Relaxed structures: KHSe3

Films of KHSe3 with (001) faces were cut to different thicknesses. Each has the bulk's composition, and bare surfaces. Indices refer to the conventional cell of the ordered crystal (P-1). The in-plane lattice was held at the bulk's, and all atoms relaxed.

The (001) surface of KHSe3 (P-1), 6.3 Å film, relaxed in PBEsol:
10
Lattice="6.4203 0.0028 0 -0.5334 6.3031 0 0 0 18.6454" pbc="T T F"
Se 2.493 3.859 6.65
Se 0.285 4.284 7.428
H 4.354 0.006 7.497
K 1.121 1.205 8.034
Se 3.892 4.999 8.2
Se 4.988 0.793 10.445
K 1.34 4.584 10.611
H 4.527 5.786 11.148
Se 2.175 1.505 11.217
Se -0.033 1.93 11.995

The (001) surface of KHSe3 (P-1), 12.6 Å film, relaxed in PBEsol:
20
Lattice="6.4203 0.0028 0 -0.5334 6.3031 0 0 0 24.9405" pbc="T T F"
Se 2.441 3.949 6.675
Se 0.213 4.297 7.438
H 4.258 0.026 7.772
K 1.058 1.214 7.893
Se 3.797 4.965 8.362
Se 5.239 0.65 10.616
K 1.197 4.699 10.574
Se 2.346 1.581 11.201
H 4.551 5.708 11.442
Se 0.176 2.087 12.219
Se 3.781 3.445 12.721
H 5.293 6.13 13.498
Se 1.611 3.951 13.739
Se 5.139 4.885 14.325
K 2.76 0.833 14.367
Se 0.16 0.567 16.579
K 2.899 4.318 17.048
H -0.301 5.507 17.168
Se 3.744 1.235 17.503
Se 1.516 1.583 18.266

The (001) surface of KHSe3 (P-1), 18.9 Å film, relaxed in PBEsol:
30
Lattice="6.4203 0.0028 0 -0.5334 6.3031 0 0 0 31.2356" pbc="T T F"
Se 2.499 3.925 6.673
Se 0.27 4.273 7.433
H 3.793 6.292 7.784
K 1.116 1.194 7.903
Se 3.857 4.924 8.366
Se 5.254 0.609 10.634
K 1.236 4.681 10.568
Se 2.372 1.569 11.188
H 4.568 5.682 11.486
Se 0.194 2.055 12.194
Se 3.823 3.478 12.783
H 5.281 6.12 13.647
Se 1.622 3.959 13.74
K 2.705 0.842 14.318
Se 5.145 4.851 14.438
Se 0.309 0.424 16.798
K 2.748 4.433 16.918
Se 3.831 1.316 17.496
H -0.361 5.459 17.589
Se 1.631 1.797 18.453
Se 5.259 3.22 19.042
H 0.352 5.896 19.749
Se 3.082 3.706 20.048
Se 0.199 4.666 20.601
K 4.218 0.594 20.667
Se 1.596 0.351 22.869
K 4.338 4.081 23.333
H 1.127 5.286 23.452
Se 5.183 1.002 23.803
Se 2.954 1.35 24.563
